Crystal record: CdZnTi2O6 (R3)

The starting structure is that of CdTiO3 (R-3), with 1/2 of the Cd replaced by Zn in one ordered arrangement.

We optimised the atoms and lattice with plane-wave PBEsol in GPAW, keeping the symmetry. We then ran PW91 (VASP) on the result. For comparison we relaxed it with the machine-learned potential MACE-MPA-0.

Computing times, on virtual CPUs of a shared server
Method | k-points | One run
PBEsol (GPAW) | 6×6×6 | 5.6 min on 2 CPUs
PW91 (VASP) | 6×6×6 | not given
MACE-MPA-0 | n/a | under 1 s on 1 CPU
One run is the wall time to compute the 10-atom cell from scratch, at fixed geometry with those k-points, plus any analysis of its bands, orbitals and charges, which differs between methods.

In PBEsol, the conduction edge lies off the points of symmetry and was only roughly located, which at times puts the electron mass 10% or more off.

The crystal is trigonal (R3). Its primitive cell in POSCAR format:
CdZnTi2O6
1.0
0 2.9797 -4.7409
2.5805 -1.4898 -4.7409
-2.5805 -1.4898 -4.7409
O Ti Zn Cd
6 2 1 1
Direct
0.807 0.4384 0.0197
0.4384 0.0197 0.807
0.0197 0.807 0.4384
0.2284 0.5641 0.9349
0.9349 0.2284 0.5641
0.5641 0.9349 0.2284
0.8534 0.8534 0.8534
0.1492 0.1492 0.1492
0.6392 0.6392 0.6392
0.3656 0.3656 0.3656

Ti has 6 O at 1.87 to 2.10 Å; Zn has 6 O at 2.03 to 2.24 Å; Cd has 6 O at 2.18 to 2.39 Å.

At 0 K, MACE-MPA-0 finds no imaginary vibration in a supercell of 80 atoms.

Property | Method and value
Band gap (eV) | PBEsol gives 3.07, PW91 gives 3.08
Formation energy (eV/atom) | PBEsol gives −2.379, MACE-MPA-0 gives −2.471
Volume per atom (Å³) | PBEsol gives 10.94, MACE-MPA-0 gives 11.44
Bulk modulus (GPa) | MACE-MPA-0 gives 157
Harmonic-mean electron mass (m_e) | PBEsol gives 2.414, PW91 gives 2.829

In PBEsol the gap is indirect; the valence edge is mainly O p; the conduction edge is mainly Ti d. In VASP, PBEsol gives a harmonic-mean electron mass of 2.634 m_e.